Orthorhombic Eu2Cu2RuP4 from first principles

The starting structure is that of Ba2Cu3P4 (Ibam), with Ba replaced by Eu, and the Cu on one of its sites replaced by Ru.

Method
VASP relaxed the atoms and the lattice in PBE+U, with PBE PAW potentials (P, Cu, Ru_pv, Eu), a 520 eV cutoff, Gaussian smearing of 0.1 eV, U = 6 eV on Eu f and 5×5×5 k-points along the computed cell's own vectors. The spins are collinear and spin–orbit coupling is left out, so no moment has an orbital part. An atom's moment is the part within a sphere round it, so the atoms' moments needn't add up to the cell's. In a test, a search of spin orders like the one below ended with antiparallel spins for three in four known antiferromagnets, and with parallel ones for seven in eight ferromagnets.

Computing times, on virtual CPUs of a shared server
Method | k-points | Work | Runs | Total CPU time
PBE+U (VASP) | 5×5×5 | 1 cell of 18 atoms, relaxed | 8 | 64 h
A total includes any relaxation, mostly from another method's geometry, and further runs for band edges, spin states, other properties or references, whose cells and meshes can differ.

The PBE+U formation energy is against the pure elements, each relaxed by the same method, and has no fitted corrections. In a test on known compounds, such values lay typically 0.05 eV per atom from measured enthalpies, and over 0.18 in one case of ten. It doesn't show whether the crystal is stable against other compounds.

Structure
The crystal is orthorhombic (Ibam). Its 18-atom cell in JSON:
{"lattice_angstrom": [[-4.7048, 5.9279, 2.9152], [4.7048, -5.9279, 2.9152], [4.7048, 5.9279, -2.9152]], "species": ["P", "P", "P", "P", "P", "P", "P", "P", "Cu", "Cu", "Cu", "Cu", "Ru", "Ru", "Eu", "Eu", "Eu", "Eu"], "fractional": [[0.8837, 0.3692, 0.2529], [0.1163, 0.6308, 0.7471], [0.6163, 0.8692, 0.4856], [0.3837, 0.1308, 0.5144], [0.6453, 0.632, 0.2773], [0.3547, 0.368, 0.7227], [0.1453, 0.868, 0.0133], [0.8547, 0.132, 0.9867], [0.9809, 0.25, 0.7309], [0.5191, 0.25, 0.2691], [0.4809, 0.75, 0.7309], [0.0191, 0.75, 0.2691], [0.25, 0.75, 0.5], [0.75, 0.25, 0.5], [0.1135, 0.2103, 0.3238], [0.8865, 0.7897, 0.6762], [0.3865, 0.7103, 0.0969], [0.6135, 0.2897, 0.9031]]}

Spin moments in μB, in the same order of atoms:
PBE+U: −0.01 0.01 −0.01 0.01 −0.02 0.02 0.02 −0.02 0.00 0.00 0.00 0.00 0.00 0.00 6.70 −6.70 6.70 −6.70

Results
Net spin moment of the 18-atom cell: PBE+U gives 0.00 μB
Formation energy: PBE+U gives −0.733 eV/atom
Volume: PBE+U gives 18.07 Å³ per atom

In PBE+U the state given has antiparallel spins that cancel, and no gap or one of under 0.1 eV. Its spins started with sizes of 7 μB on Eu. The crystal was first relaxed from a start with parallel spins, and two other patterns of signs were then tried at that geometry. The lower lay 3 meV per atom of Eu below the first state, so it was relaxed in its turn and is the one given. The first had parallel spins, with a net moment of 27.93 μB for this cell. So small a difference leaves the true order open. The relaxation kept the symmetry of the atoms and their starting spins. Any distortions of under 0.02 Å were then averaged out.